Relaxed structures: ScInN2

A uniaxial stress strained ScInN2 along [110]. Positive strain is tensile. Indices refer to the conventional cell of the ordered crystal (P4/mmm). On the cubic axes of the simpler crystal in which Sc and In aren't told apart, [110] is of the type <100>. The atoms and the rest of the lattice relaxed, so that the only stress is the imposed one.

ScInN2 (P4/mmm), +1.2% uniaxial strain along [110], relaxed in PBE (GPAW):
{"group": "Cmmm", "cell": {"a": 4.578, "b": 4.647, "c": 4.629}, "sites": [["In", "2c", 0, 0.5, 0.5], ["N", "2b", 0, 0.5, 0], ["N", "2d", 0, 0, 0.5], ["Sc", "2a", 0, 0, 0]]}

ScInN2 (P4/mmm), +2.4% uniaxial strain along [110], relaxed in PBE (GPAW):
{"group": "Cmmm", "cell": {"a": 4.565, "b": 4.702, "c": 4.613}, "sites": [["In", "2c", 0, 0.5, 0.5], ["N", "2b", 0, 0.5, 0], ["N", "2d", 0, 0, 0.5], ["Sc", "2a", 0, 0, 0]]}

ScInN2 (P4/mmm), +3.6% uniaxial strain along [110], relaxed in PBE (GPAW):
{"group": "Cmmm", "cell": {"a": 4.553, "b": 4.757, "c": 4.597}, "sites": [["In", "2c", 0, 0.5, 0.5], ["N", "2b", 0, 0.5, 0], ["N", "2d", 0, 0, 0.5], ["Sc", "2a", 0, 0, 0]]}

ScInN2 (P4/mmm), +3.6% uniaxial strain along [110], other dimensions held, relaxed in PBE (GPAW):
{"group": "Cmmm", "cell": {"a": 4.592, "b": 4.757, "c": 4.646}, "sites": [["In", "2c", 0, 0.5, 0.5], ["N", "2b", 0, 0.5, 0], ["N", "2d", 0, 0, 0.5], ["Sc", "2a", 0, 0, 0]]}
